Orthorhombic TaVRe from first principles

TaVRe was derived from HfVRe (Imma; itself made from HfW2 by substitution) by replacing Hf by Ta.

How was it computed?
We optimised the atoms and lattice with plane-wave PBEsol in VASP, keeping the symmetry. We then ran r2SCAN (VASP) on the result. For comparison we relaxed it with the machine-learned potential PET-OMAD-S.

Computing times, on virtual CPUs of a shared server
Method | k-points | One run
PBEsol (VASP) | 10×10×10 | 3 min on 2 CPUs
r2SCAN (VASP) | 10×10×10 | 3.2 min on 6 CPUs
PET-OMAD-S | n/a | under 1 s on 1 CPU
One run is the wall time to compute the 6-atom cell from scratch, at fixed geometry with those k-points, plus any analysis of its bands, orbitals and charges, which differs between methods.

The density of states is a broadened average over interpolated bands, and can be 20% or more from the value at the Fermi level itself.

Where are the atoms?
Orthorhombic, Imma (No. 74), with a = 5.029 Å, b = 5.146 Å, c = 7.113 Å
V 4c (1/4, 1/4, 1/4)
Ta 4e (0, 3/4, 0.128)
Re 4b (0, 0, 1/2)

What does the calculation predict?
Property | PBEsol | PET-OMAD-S | r2SCAN
Formation energy (eV/atom) | −0.267 | −0.286 | n/a
Volume per atom (Å³) | 15.34 | 15.34 | n/a
Bulk modulus (GPa) | n/a | 238 | n/a
Density of states at E_F (states/eV per atom) | 0.89 | n/a | 0.77

It has no band gap in PBEsol, and the states at the Fermi level are mainly V d, Re d and Ta d.

What is known of its stability?
At 0 K, PET-OMAD-S finds no imaginary vibration in a supercell of 48 atoms.